Orthorhombic TiRuNi3Co3 from first principles

This crystal was built from TiRuNi3Al3 (Amm2; itself made from NiAl by substitution) by replacing Al by Co.

Method
The geometry is from PBEsol (VASP, 450 eV cutoff) under symmetry constraints. Single-point runs followed with OFR2 (VASP). Values from the machine-learned potential MACE-MPA-0 and r2SCAN (VASP) follow a separate relaxation.

Computing times, on virtual CPUs of a shared Intel Xeon server
Method | k-points | One run
PBEsol (VASP) | 9×8×8 | 3.1 min on 4 CPUs
r2SCAN (VASP) | 9×8×8 | 3.8 min on 16 CPUs
OFR2 (VASP) | 9×8×8 | 3.2 min on 8 CPUs
MACE-MPA-0 | n/a | under 1 s on 1 CPU
One run is the wall time to compute the 8-atom cell from scratch, at fixed geometry with those k-points, plus any analysis of its bands, orbitals and charges, which differs between methods.

A machine-learned potential finds that this structure, once disturbed, distorts and gains at least 103 meV per atom. OFR2 is an orbital-free form of r2SCAN, made for metals, which takes the density's Laplacian in place of the kinetic energy density. The density of states is a broadened average over interpolated bands, and can be 20% or more from the value at the Fermi level itself. Bulk TiRuNi3Co3 was computed with parallel spins. At its relaxed geometry under PBEsol, one antiparallel start ends about 30 meV per magnetic atom higher, and no other order was tried.

Properties
Method | Formation energy (eV/atom) | Spin moment per atom (μB) | Volume per atom (Å³) | Density of states at E_F (states/eV per atom)
PBEsol | 0.009 | 0.71 | 11.41 | 1.33
MACE-MPA-0 | 0.011 | n/a | 11.93 | n/a
r2SCAN | n/a | 0.92 | n/a | 0.87
OFR2 | n/a | 0.77 | n/a | 1.19

It has no band gap in PBEsol, and the states at the Fermi level are mainly Co d and Ni d.

Stability
At 0 K, MACE-MPA-0 finds it unstable, with imaginary vibration at the zone centre (down to 129i cm⁻¹).

Structure
The crystal is orthorhombic (Amm2). Its primitive cell in POSCAR format:
TiRuNi3Co3
1.0
4.1301 0 0
0 2.6754 -4.132
0 2.6754 4.132
Co Ti Ni Ru
3 1 3 1
Direct
0.5 0.2476 0.7489
0.5 0.7489 0.2476
0 0.9827 0.9827
0 0.5258 0.5258
0 0.4852 0.0127
0 0.0127 0.4852
0.5 0.7555 0.7555
0.5 0.2416 0.2416